Relaxed structures: InGaPAs

In InGaPAs, one In atom in 9 was replaced by Zn, Ge or Pb. All runs used one cell of 36 atoms, in which the atoms and the lattice relaxed.

Zn substituting for In in InGaPAs (P3m1), 1 in 9, relaxed in PBEsol (VASP):
{"group": "R3m", "cell": {"a": 12.139, "c": 20.008}, "sites": [["As", "3a", 0, 0, 0.2321], ["As", "3a", 0, 0, 0.5739], ["As", "3a", 0, 0, 0.9069], ["As", "18c", 0.0002, 0.3327, 0.907], ["Ga", "9b", 0.2176, 0.1088, 0.2791], ["Ga", "9b", 0.2212, 0.1106, 0.9495], ["Ga", "9b", 0.2218, 0.4436, 0.2799], ["In", "3a", 0, 0, 0.443], ["In", "3a", 0, 0, 0.7758], ["In", "18c", 0.0039, 0.3359, 0.7754], ["P", "9b", 0.209, 0.1045, 0.0668], ["P", "9b", 0.2218, 0.4437, 0.3976], ["P", "9b", 0.222, 0.111, 0.397], ["Zn", "3a", 0, 0, 0.1082]]}

Ge substituting for In in InGaPAs (P3m1), 1 in 9, relaxed in PBEsol (VASP):
{"group": "R3m", "cell": {"a": 12.214, "c": 19.983}, "sites": [["As", "3a", 0, 0, 0.2407], ["As", "3a", 0, 0, 0.5739], ["As", "3a", 0, 0, 0.9016], ["As", "18c", 0.0003, 0.3346, 0.9079], ["Ga", "9b", 0.2201, 0.11, 0.6142], ["Ga", "9b", 0.2217, 0.1109, 0.2802], ["Ga", "9b", 0.222, 0.444, 0.6106], ["Ge", "3a", 0, 0, 0.7742], ["In", "3a", 0, 0, 0.1093], ["In", "3a", 0, 0, 0.4426], ["In", "18c", 0.0018, 0.3335, 0.7761], ["P", "9b", 0.2119, 0.1059, 0.7337], ["P", "9b", 0.2209, 0.1105, 0.0624], ["P", "9b", 0.2222, 0.1111, 0.3982]]}

Pb substituting for In in InGaPAs (P3m1), 1 in 9, spin-polarized, relaxed in PBEsol (VASP):
{"group": "R3m", "cell": {"a": 12.276, "c": 20.174}, "sites": [["As", "3a", 0, 0, 0.2402], ["As", "3a", 0, 0, 0.5737], ["As", "3a", 0, 0, 0.9144], ["As", "18c", 0.0002, 0.3341, 0.5735], ["Ga", "9b", 0.2208, 0.4417, 0.6143], ["Ga", "9b", 0.2216, 0.4431, 0.2778], ["Ga", "9b", 0.2217, 0.1109, 0.2801], ["In", "3a", 0, 0, 0.109], ["In", "3a", 0, 0, 0.4426], ["In", "18c", 0.0002, 0.3346, 0.7761], ["P", "9b", 0.2178, 0.4357, 0.395], ["P", "9b", 0.2217, 0.1109, 0.3977], ["P", "9b", 0.222, 0.444, 0.7316], ["Pb", "3a", 0, 0, 0.7768]]}
